Hexagonal IrZn2Ge from first principles

The starting structure is a calculated one from the Alexandria database (agm002324123).

Structure relaxed by r2SCAN in the program VASP. Relaxed separately: the machine-learned potential MACE-MPA-0.

Computing times, on virtual CPUs of a shared Intel Xeon server
Method | k-points | One run
r2SCAN (VASP) | 11×11×5 | not given
r2SCAN (GPAW) | 11×11×5 | 2.1 min on 8 CPUs
rMS-RPBEl (VASP) | 11×11×5 | not given
MACE-MPA-0 | n/a | under 1 s on 1 CPU
One run is the wall time to compute the 8-atom cell from scratch, at fixed geometry with those k-points, plus any analysis of its bands, orbitals and charges, which differs between methods.

The density of states is a broadened average over interpolated bands, and can be 20% or more from the value at the Fermi level itself.

data_IrZn2Ge
_symmetry_space_group_name_H-M 'P63/mmc'
_symmetry_Int_Tables_number 194
_cell_length_a 4.159
_cell_length_b 4.159
_cell_length_c 8.258
_cell_angle_alpha 90
_cell_angle_beta 90
_cell_angle_gamma 120
loop_
_atom_site_label
_atom_site_fract_x
_atom_site_fract_y
_atom_site_fract_z
Zn1 0.6667 0.3333 0.07
Ge1 0 0 0.25
Ir1 0.3333 0.6667 0.25

Property | r2SCAN | MACE-MPA-0
Formation energy (eV/atom) | −0.284 | −0.208
Volume per atom (Å³) | 15.46 | 15.80
Bulk modulus (GPa) | n/a | 139
Density of states at E_F (states/eV per atom) | 0.18 | n/a

It has no band gap in r2SCAN.

At 0 K, MACE-MPA-0 finds no imaginary vibration in a supercell of 32 atoms.